Trigonal Ti3Se5Te from first principles

This crystal was built from Hf3Se5Te (R3; itself made from HfSe2 by substitution) by replacing Hf by Ti.

We optimised the atoms and lattice with plane-wave r2SCAN+D3(BJ) in VASP, keeping the symmetry. We then ran N12 (VASP) on the result. For comparison we relaxed it with rev-vdW-DF2 (VASP).

Computing times, on virtual CPUs of a shared Intel Xeon server
Method | k-points | One run
r2SCAN+D3(BJ) (VASP) | 6×6×6 | not given
r2SCAN+D3(BJ) (GPAW) | 6×6×6 | 5.8 min on 8 CPUs
rev-vdW-DF2 (VASP) | 6×6×6 | not given
N12 (VASP) | 6×6×6 | not given
HSE06+D3(BJ) (VASP) | 3×3×3 | not given
PBEsol+DMFT (w2dynamics) | 8×8×8 | not given
One run is the wall time to compute the 9-atom cell from scratch, at fixed geometry with those k-points, plus any analysis of its bands, orbitals and charges, which differs between methods. DMFT's k-points and times are for primitive cells, which can have fewer atoms, and one run covers its bands and all the iterations of its loop.

N12 is a nonseparable gradient functional of the Minnesota family, fitted to molecules and solids. The density of states is a broadened average over interpolated bands, and can be 20% or more from the value at the Fermi level itself.

Trigonal, R3 (No. 146, hexagonal axes), with a = 6.188 Å, c = 18.580 Å
Se 9b (0.3324, 0.3379, 0.2511), 3a (0, 0, 0.0804), 3a (0, 0, 0.4137)
Te 3a (0, 0, 0.7604)
Ti 9b (0.3335, 0.0070, 0.3308)

Formation energy (eV/atom): r2SCAN+D3(BJ) gives −1.225, rev-vdW-DF2 gives −1.078
Volume per atom (Å³): r2SCAN+D3(BJ) gives 22.82, rev-vdW-DF2 gives 22.41
Density of states at E_F (states/eV per atom): r2SCAN+D3(BJ) gives 0.28, rev-vdW-DF2 gives 0.39, N12 gives 0.40

It has no band gap in r2SCAN+D3(BJ), and the states at the Fermi level are mainly Ti d. Dynamical mean-field theory (PBEsol+DMFT in w2dynamics; U = 3.7 eV and J = 0.57 eV on Ti d; a static U of 3 eV on Se p and 2 eV on Te p) describes the paramagnet at 600 K. Such results depend on U and J, and some true Mott insulators stay metals. The paramagnet is a Fermi liquid. It has a mass enhancement of 1.1 and no large unscreened d moment.